Relaxed structures: SrMgZn2F8

Films of SrMgZn2F8 with (010) faces were cut to different thicknesses. Each has the bulk's composition, and bare surfaces. Indices refer to the conventional cell of the ordered crystal (Cmmm). The in-plane lattice was held at the bulk's, and all atoms relaxed.

SrMgZn2F8 (Cmmm), relaxed in r2SCAN+D3(BJ)+SOC:
{"group": "Cmmm", "cell": {"a": 6.673, "b": 7.006, "c": 6.633}, "sites": [["F", "4i", 0, 0.3315, 0], ["F", "4j", 0, 0.2963, 0.5], ["F", "8o", 0.2068, 0, 0.2885], ["Mg", "2d", 0, 0, 0.5], ["Sr", "2a", 0, 0, 0], ["Zn", "4l", 0, 0.5, 0.2671]]}

The (010) surface of SrMgZn2F8 (Cmmm), 3.5 Å film, relaxed in HSE06:
12
Lattice="6.6645 0 0 0 6.7377 0 0 0 15.8435" pbc="T T F"
F 0 0 6.723
F 3.332 0 6.659
Zn 1.738 0 7.922
Zn 4.927 0 7.922
F 1.931 2.103 7.922
F 4.734 2.103 7.922
Sr 0 3.369 7.922
Mg 3.332 3.369 7.922
F 1.931 4.634 7.922
F 4.734 4.634 7.922
F 0 0 9.121
F 3.332 0 9.184

The (010) surface of SrMgZn2F8 (Cmmm), 3.5 Å film, relaxed in PBEsol:
12
Lattice="6.6393 0 0 0 6.7104 0 0 0 15.8435" pbc="T T F"
F 0 0 6.721
F 3.32 0 6.66
Zn 1.726 0 7.922
Zn 4.913 0 7.922
F 1.915 2.089 7.922
F 4.724 2.089 7.922
Sr 0 3.355 7.922
Mg 3.32 3.355 7.922
F 1.915 4.621 7.922
F 4.724 4.621 7.922
F 0 0 9.122
F 3.32 0 9.184

The (010) surface of SrMgZn2F8 (Cmmm), 3.5 Å film, relaxed in r2SCAN:
12
Lattice="6.6474 0 0 0 6.6923 0 0 0 15.8435" pbc="T T F"
F 0 0 6.725
F 3.324 0 6.659
Zn 1.733 0 7.922
Zn 4.914 0 7.922
F 1.93 2.077 7.922
F 4.718 2.077 7.922
Sr 0 3.346 7.922
Mg 3.324 3.346 7.922
F 1.93 4.616 7.922
F 4.718 4.616 7.922
F 0 0 9.119
F 3.324 0 9.184

The (010) surface of SrMgZn2F8 (Cmmm), 3.5 Å film, relaxed in r2SCAN+D3(BJ)+SOC:
12
Lattice="6.6324 0 0 0 6.6725 0 0 0 15.8435" pbc="T T F"
F 0 0 6.724
F 3.316 0 6.657
Zn 1.729 0 7.922
Zn 4.904 0 7.922
F 1.926 2.068 7.922
F 4.707 2.068 7.922
Sr 0 3.336 7.922
Mg 3.316 3.336 7.922
F 1.926 4.604 7.922
F 4.707 4.604 7.922
F 0 0 9.12
F 3.316 0 9.186

The (010) surface of SrMgZn2F8 (Cmmm), 7.0 Å film, relaxed in HSE06:
24
Lattice="6.6645 0 0 0 6.7377 0 0 0 19.3609" pbc="T T F"
F 3.332 0 6.51
F 0 0 6.63
Zn 1.739 0 7.639
Zn 4.925 0 7.639
F 1.939 2.042 7.846
F 4.726 2.042 7.846
F 1.939 4.695 7.846
F 4.726 4.695 7.846
Sr 0 3.369 7.955
Mg 3.332 3.369 8.281
F 0 0 9.086
F 3.332 0 9.184
F 3.332 3.369 10.177
F 0 3.369 10.275
Mg 3.332 0 11.08
Sr 0 0 11.406
F 1.939 1.327 11.515
F 4.726 1.327 11.515
F 1.939 5.411 11.515
F 4.726 5.411 11.515
Zn 1.739 3.369 11.722
Zn 4.925 3.369 11.722
F 0 3.369 12.731
F 3.332 3.369 12.851

The (010) surface of SrMgZn2F8 (Cmmm), 7.0 Å film, relaxed in PBEsol:
24
Lattice="6.6393 0 0 0 6.7104 0 0 0 19.3609" pbc="T T F"
F 3.32 0 6.516
F 0 0 6.631
Zn 1.729 0 7.649
Zn 4.91 0 7.649
F 1.924 2.031 7.856
F 4.715 2.031 7.856
F 1.924 4.679 7.856
F 4.715 4.679 7.856
Sr 0 3.355 7.974
Mg 3.32 3.355 8.29
F 0 0 9.082
F 3.32 0 9.168
F 3.32 3.355 10.193
F 0 3.355 10.279
Mg 3.32 0 11.07
Sr 0 0 11.387
F 1.924 1.324 11.505
F 4.715 1.324 11.505
F 1.924 5.386 11.505
F 4.715 5.386 11.505
Zn 1.729 3.355 11.712
Zn 4.91 3.355 11.712
F 0 3.355 12.73
F 3.32 3.355 12.845

The (010) surface of SrMgZn2F8 (Cmmm), 7.0 Å film, relaxed in r2SCAN:
24
Lattice="6.6474 0 0 0 6.6923 0 0 0 19.3609" pbc="T T F"
F 3.324 0 6.532
F 0 0 6.658
Zn 1.736 0 7.674
Zn 4.912 0 7.674
F 1.94 2.021 7.872
F 4.708 2.021 7.872
Sr 0 3.346 7.927
F 1.94 4.672 7.872
F 4.708 4.672 7.872
Mg 3.324 3.346 8.297
F 0 0 9.105
F 3.324 0 9.174
F 3.324 3.346 10.187
F 0 3.346 10.256
Mg 3.324 0 11.064
Sr 0 0 11.434
F 1.94 1.326 11.489
F 4.708 1.326 11.489
F 1.94 5.367 11.489
F 4.708 5.367 11.489
Zn 1.736 3.346 11.687
Zn 4.912 3.346 11.687
F 0 3.346 12.703
F 3.324 3.346 12.829

The (010) surface of SrMgZn2F8 (Cmmm), 7.0 Å film, relaxed in r2SCAN+D3(BJ)+SOC:
24
Lattice="6.6324 0 0 0 6.6725 0 0 0 19.3609" pbc="T T F"
F 3.316 0 6.531
F 0 0 6.658
Zn 1.732 0 7.678
Zn 4.901 0 7.678
F 1.936 2.014 7.879
F 4.696 2.014 7.879
Sr 0 3.336 7.928
F 1.936 4.659 7.879
F 4.696 4.659 7.879
Mg 3.316 3.336 8.303
F 0 0 9.106
F 3.316 0 9.172
F 3.316 3.336 10.189
F 0 3.336 10.255
Mg 3.316 0 11.058
Sr 0 0 11.433
F 1.936 1.323 11.482
F 4.696 1.323 11.482
F 1.936 5.35 11.482
F 4.696 5.35 11.482
Zn 1.732 3.336 11.683
Zn 4.901 3.336 11.683
F 0 3.336 12.703
F 3.316 3.336 12.83

The (010) surface of SrMgZn2F8 (Cmmm), 10.6 Å film, relaxed in r2SCAN+D3(BJ)+SOC:
36
Lattice="6.6324 0 0 0 6.6725 0 0 0 22.8783" pbc="T T F"
F 0 0 6.709
F 3.316 0 6.692
Sr 0 3.336 7.738
Zn 1.732 0 7.844
Zn 4.9 0 7.844
F 1.926 2.025 7.916
F 4.707 2.025 7.916
F 1.926 4.647 7.916
F 4.707 4.647 7.916
Mg 3.316 3.336 8.274
F 0 0 9.1
F 3.316 0 9.395
F 3.316 3.336 10.146
F 0 3.336 10.164
Sr 0 0 11.439
Mg 3.316 0 11.439
F 1.893 1.393 11.439
F 4.739 1.393 11.439
Zn 1.689 3.336 11.439
Zn 4.944 3.336 11.439
F 1.893 5.279 11.439
F 4.739 5.279 11.439
F 0 3.336 12.714
F 3.316 3.336 12.732
F 3.316 0 13.484
F 0 0 13.778
Mg 3.316 3.336 14.604
Zn 1.732 0 15.034
Zn 4.9 0 15.034
F 1.926 2.025 14.963
F 4.707 2.025 14.963
F 1.926 4.647 14.963
F 4.707 4.647 14.963
Sr 0 3.336 15.141
F 0 0 16.169
F 3.316 0 16.186
